Magnetic moments of MnVCrO4 (C2/c)

The starting structure is that of NiMn2O4 (Imma), with the Mn on one of its sites replaced by Cr, and Ni replaced by V.

VASP relaxed the atoms and the lattice in PBE+U, with PBE PAW potentials (O, V_pv, Cr_pv, Mn_pv), a 520 eV cutoff, Gaussian smearing of 0.05 eV, U = 3.25 eV on V d, U = 3.7 eV on Cr d, U = 3.9 eV on Mn d and 5×5×5 k-points along the computed cell's own vectors. r2SCAN was run once at that geometry, with no U, from the same starting spins. Its potential for Cr has the 3p shell in the core. The spins are collinear and spin–orbit coupling is left out, so no moment has an orbital part. An atom's moment is the part within a sphere round it, so the atoms' moments needn't add up to the cell's. In a test, such moments on V to Ni lay typically 0.2 to 0.4 μB from measured ordered moments. In a test, a search of spin orders like the one below ended with antiparallel spins for three in four known antiferromagnets, and with parallel ones for seven in eight ferromagnets.

Computing times, on virtual CPUs of a shared Intel Xeon server
Method | k-points | Work | Runs | Total CPU time
PBE+U (VASP) | 5×5×5 | 1 cell of 14 atoms, relaxed | 9 | 9.2 h
r2SCAN (VASP) | 5×5×5 | 1 cell of 14 atoms, fixed geometry | 1 | 5.4 h
A total includes any relaxation, mostly from another method's geometry, and further runs for band edges, spin states, other properties or references, whose cells and meshes can differ.

The relaxed crystal lies within 0.1 Å of the higher symmetry Imma. In a test of crystals so near a higher symmetry, about one in twenty had stopped over 1 meV per atom short of its minimum. The PBE+U formation energy is against the pure elements, each relaxed by the same method but with no U on V, Cr or Mn. It includes the fitted corrections of Wang et al. (2021) that the Materials Project uses: −0.687 eV for each O, −1.700 eV for each V, −1.999 eV for each Cr and −1.668 eV for each Mn. In a test on known compounds, such values lay typically 0.05 eV per atom from measured enthalpies, and over 0.18 in one case of ten. It doesn't show whether the crystal is stable against other compounds.

The crystal is monoclinic (C2/c). Its 14-atom cell in extended XYZ format, in Å:
14
Lattice="-3.0399 3.0532 4.332 3.0399 -3.0532 4.332 3.0483 3.0617 -4.332" pbc="T T T"
O 1.674 1.551 4.2
O 1.378 4.568 -0.132
O 1.67 -1.507 4.464
O 1.374 1.511 0.132
O 3.043 2.892 2.269
O 3.049 0.174 2.269
O -0.001 2.888 2.063
O 0.005 0.17 2.063
V 0 0 0
V 0.004 3.057 0
Cr 1.524 1.531 2.166
Cr -1.52 1.527 2.166
Mn 3.046 1.533 -1.078
Mn 0.002 1.529 5.41

Spin moments in μB, in the same order of atoms:
PBE+U: −0.02 0.00 0.02 0.00 −0.01 −0.01 0.01 0.01 1.87 −1.87 2.93 −2.93 4.57 −4.57
r2SCAN: −0.03 −0.01 0.03 0.01 −0.02 −0.02 0.02 0.02 1.81 −1.81 2.86 −2.86 4.44 −4.44

Net spin moment of the 14-atom cell: PBE+U gives 0.00 μB, r2SCAN gives 0.00 μB
Formation energy: PBE+U gives −2.376 eV/atom
Volume: PBE+U gives 11.52 Å³ per atom

In PBE+U the state given has antiparallel spins that cancel, and a gap at the computed k-points. Its spins started with sizes of 3 μB on V, 4 μB on Cr and 5 μB on Mn. The crystal was first relaxed from a start with parallel spins, and two other patterns of signs were then tried at that geometry. The lower lay 134 meV per atom of Cr, Mn or V below the first state, so it was relaxed in its turn and is the one given. The first had parallel spins, with a net moment of 20.00 μB for this cell. An order that wasn't tried may lie lower. The relaxation kept the symmetry of the atoms and their starting spins. Any distortions of under 0.02 Å were then averaged out. The crystal started in the space group Imma and ended in C2/c. That change may belong to this one state at 0 K, and need not be seen in a sample.